Relaxed structures: CrFe2AuN

In CrFe2AuN, every Cr atom was replaced by Mo or W. Each began in the structure of CrFe2AuN, and the atoms and the lattice relaxed within its symmetry.

CrFe2AuN (P4/mmm), spin-polarized, relaxed in mBEEF (VASP) (doubtful):
{"group": "P4/mmm", "cell": {"a": 3.856, "c": 4.076}, "sites": [["Au", "1c", 0.5, 0.5, 0], ["Cr", "1a", 0, 0, 0], ["Fe", "2e", 0, 0.5, 0.5], ["N", "1b", 0, 0, 0.5]]}

CrFe2AuN (P4/mmm), spin-polarized, relaxed in LAK (VASP) (doubtful):
{"group": "P4/mmm", "cell": {"a": 3.953, "c": 4.196}, "sites": [["Au", "1c", 0.5, 0.5, 0], ["Cr", "1a", 0, 0, 0], ["Fe", "2e", 0, 0.5, 0.5], ["N", "1b", 0, 0, 0.5]]}

MoFe2AuN (P4/mmm), spin-polarized, relaxed in mBEEF (VASP):
{"group": "P4/mmm", "cell": {"a": 3.931, "c": 4.031}, "sites": [["Au", "1c", 0.5, 0.5, 0], ["Fe", "2e", 0, 0.5, 0.5], ["Mo", "1a", 0, 0, 0], ["N", "1b", 0, 0, 0.5]]}

MoFe2AuN (P4/mmm), spin-polarized, relaxed in LAK (VASP) (doubtful):
{"group": "P4/mmm", "cell": {"a": 4.028, "c": 4.118}, "sites": [["Au", "1c", 0.5, 0.5, 0], ["Fe", "2e", 0, 0.5, 0.5], ["Mo", "1a", 0, 0, 0], ["N", "1b", 0, 0, 0.5]]}

WFe2AuN (P4/mmm), spin-polarized, not the ground state, relaxed in mBEEF (VASP):
{"group": "P4/mmm", "cell": {"a": 3.933, "c": 4.01}, "sites": [["Au", "1c", 0.5, 0.5, 0], ["Fe", "2e", 0, 0.5, 0.5], ["N", "1b", 0, 0, 0.5], ["W", "1a", 0, 0, 0]]}

WFe2AuN (P4/mmm), spin-polarized, not the ground state, relaxed in LAK (VASP):
{"group": "P4/mmm", "cell": {"a": 4.034, "c": 4.08}, "sites": [["Au", "1c", 0.5, 0.5, 0], ["Fe", "2e", 0, 0.5, 0.5], ["N", "1b", 0, 0, 0.5], ["W", "1a", 0, 0, 0]]}

WFe2AuN (P4/mmm), held on the lattice of CrFe2AuN, spin-polarized, relaxed in PBEsol (VASP):
{"group": "P4/mmm", "cell": {"a": 3.853, "c": 3.804}, "sites": [["Au", "1c", 0.5, 0.5, 0], ["Fe", "2e", 0, 0.5, 0.5], ["N", "1b", 0, 0, 0.5], ["W", "1a", 0, 0, 0]]}

WFe2AuN (P4/mmm), held on the lattice of CrFe2AuN, spin-polarized, relaxed in mBEEF (VASP) (doubtful):
{"group": "P4/mmm", "cell": {"a": 3.856, "c": 4.076}, "sites": [["Au", "1c", 0.5, 0.5, 0], ["Fe", "2e", 0, 0.5, 0.5], ["N", "1b", 0, 0, 0.5], ["W", "1a", 0, 0, 0]]}

WFe2AuN (P4/mmm), held on the lattice of CrFe2AuN, spin-polarized, relaxed in LAK (VASP) (doubtful):
{"group": "P4/mmm", "cell": {"a": 3.953, "c": 4.196}, "sites": [["Au", "1c", 0.5, 0.5, 0], ["Fe", "2e", 0, 0.5, 0.5], ["N", "1b", 0, 0, 0.5], ["W", "1a", 0, 0, 0]]}
